Crystal record: RePd6Au2 (C2/m)

RePd6Au2 was derived from MnPd6Au2 (C2/m) by replacing Mn by Re.

Structure relaxed by PBEsol in the program VASP. Relaxed separately: the machine-learned potential MACE-MPA-0 and r2SCAN (VASP).

Computing times, on virtual CPUs of a shared Intel Xeon server
Method | k-points | One run
PBEsol (VASP) | 9×9×4 | not given
r2SCAN (VASP) | 9×9×4 | not given
r2SCAN-L (VASP) | 9×9×4 | not given
MACE-MPA-0 | n/a | under 1 s on 1 CPU
PBEsol+DMFT (w2dynamics) | 10×10×10 | 19 min on 16 CPUs
One run is the wall time to compute the 9-atom cell from scratch, at fixed geometry with those k-points, plus any analysis of its bands, orbitals and charges, which differs between methods. DMFT's k-points and times are for primitive cells, which can have fewer atoms, and one run covers its bands and all the iterations of its loop.

The density of states is a broadened average over interpolated bands, and can be 20% or more from the value at the Fermi level itself.

data_RePd6Au2
_symmetry_space_group_name_H-M 'C2/m'
_symmetry_Int_Tables_number 12
_cell_length_a 8.755
_cell_length_b 3.92
_cell_length_c 8.274
_cell_angle_alpha 90
_cell_angle_beta 108.74
_cell_angle_gamma 90
loop_
_atom_site_label
_atom_site_fract_x
_atom_site_fract_y
_atom_site_fract_z
Re1 0 0 0
Pd1 0.001 0 0.6744
Pd2 0.332 0 0.1051
Pd3 0.3363 0 0.4444
Au1 0.6642 0 0.2228

At 0 K, MACE-MPA-0 finds no imaginary vibration in a supercell of 72 atoms. In PBEsol it is unstable against its elements.

Formation energy (eV/atom): PBEsol gives 0.059, MACE-MPA-0 gives 0.070, r2SCAN gives 0.081
Volume per atom (Å³): PBEsol gives 14.94, MACE-MPA-0 gives 15.80, r2SCAN gives 15.36
Bulk modulus (GPa): MACE-MPA-0 gives 176
Density of states at E_F (states/eV per atom): PBEsol gives 1.14, r2SCAN gives 1.09

It has no band gap in PBEsol, and the states at the Fermi level are mainly Pd d and Re d. Dynamical mean-field theory (PBEsol+DMFT in w2dynamics; U = 5.1 eV and J = 0.7 eV on Pd d) describes the paramagnet at 600 K. Such results depend on U and J. The paramagnet is a Fermi liquid. It has a mass enhancement of 1.0 and no large unscreened d moment.